Relaxed structures: PbO2

In PbO2, every O atom was replaced by S or Se. Each began in the structure of PbO2, and the atoms and the lattice relaxed within its symmetry.

PbS2 (Pnma), unstable to distortion according to a learned potential, relaxed in r2SCAN (VASP):
{"group": "Pnma", "cell": {"a": 12.242, "b": 5.163, "c": 5.18}, "sites": [["Pb", "4c", 0.1328, 0.25, 0.1764], ["S", "4c", 0.1054, 0.75, 0.8675], ["S", "4c", 0.1412, 0.75, 0.4754]]}

PbS2 (Pnma), unstable to distortion according to a learned potential, relaxed in PBEsol (Quantum ESPRESSO):
{"group": "Pnma", "cell": {"a": 12.001, "b": 5.206, "c": 4.994}, "sites": [["Pb", "4c", 0.1343, 0.25, 0.1745], ["S", "4c", 0.1062, 0.75, 0.8713], ["S", "4c", 0.141, 0.75, 0.4599]]}

PbSe2 (Pnma), relaxed in r2SCAN (VASP):
{"group": "Pnma", "cell": {"a": 12.941, "b": 5.362, "c": 5.46}, "sites": [["Pb", "4c", 0.1348, 0.25, 0.1568], ["Se", "4c", 0.1013, 0.75, 0.8665], ["Se", "4c", 0.1461, 0.75, 0.4417]]}

PbSe2 (Pnma), relaxed in PBEsol (Quantum ESPRESSO):
{"group": "Pnma", "cell": {"a": 12.673, "b": 5.456, "c": 5.186}, "sites": [["Pb", "4c", 0.1366, 0.25, 0.1339], ["Se", "4c", 0.1028, 0.75, 0.8582], ["Se", "4c", 0.1472, 0.75, 0.3956]]}
